Relaxed structures: Zr2Ni2In

Films of Zr2Ni2In with (100) faces were cut to different thicknesses. Each has the bulk's composition, and bare surfaces. Indices refer to the conventional cell of the ordered crystal (P4/mbm). The in-plane lattice was held at the bulk's, and all atoms relaxed.

Zr2Ni2In (P4/mbm), relaxed in PBEsol (VASP):
{"group": "P4/mbm", "cell": {"a": 7.117, "c": 3.302}, "sites": [["In", "2a", 0, 0, 0], ["Ni", "4g", 0.1246, 0.6246, 0], ["Zr", "4h", 0.1684, 0.3316, 0.5]]}

The (100) surface of Zr2Ni2In (P4/mbm), 3.6 Å film, relaxed in PBEsol (VASP):
5
Lattice="7.1172 0 0 0 3.3021 0 0 0 15.3966" pbc="T T F"
Zr 1.118 1.651 6.705
Ni 6.124 0 6.858
In 3.559 0 7.698
Ni 0.994 0 8.539
Zr 5.999 1.651 8.691

The (100) surface of Zr2Ni2In (P4/mbm), 7.1 Å film, relaxed in PBEsol (VASP):
10
Lattice="7.1172 0 0 0 3.3021 0 0 0 18.9554" pbc="T T F"
Zr 1.137 1.651 6.694
Ni 6.238 0 6.9
In 3.613 0 7.577
Ni 0.896 0 8.582
Zr 5.908 1.651 8.94
Zr 2.35 1.651 10.015
Ni 4.455 0 10.374
In 0.055 0 11.378
Ni 2.679 0 12.056
Zr 4.696 1.651 12.262

The (100) surface of Zr2Ni2In (P4/mbm), 10.7 Å film, relaxed in PBEsol (VASP):
15
Lattice="7.1172 0 0 0 3.3021 0 0 0 22.5142" pbc="T T F"
Zr 1.116 1.651 6.695
Ni 6.223 0 6.906
In 3.599 0 7.597
Ni 0.904 0 8.571
Zr 5.902 1.651 8.934
Zr 2.372 1.651 10.054
Ni 4.44 0 10.378
In 0 0 11.257
Ni 2.677 0 12.136
Zr 4.745 1.651 12.46
Zr 1.215 1.651 13.58
Ni 6.213 0 13.943
In 3.518 0 14.917
Ni 0.895 0 15.608
Zr 6.001 1.651 15.819
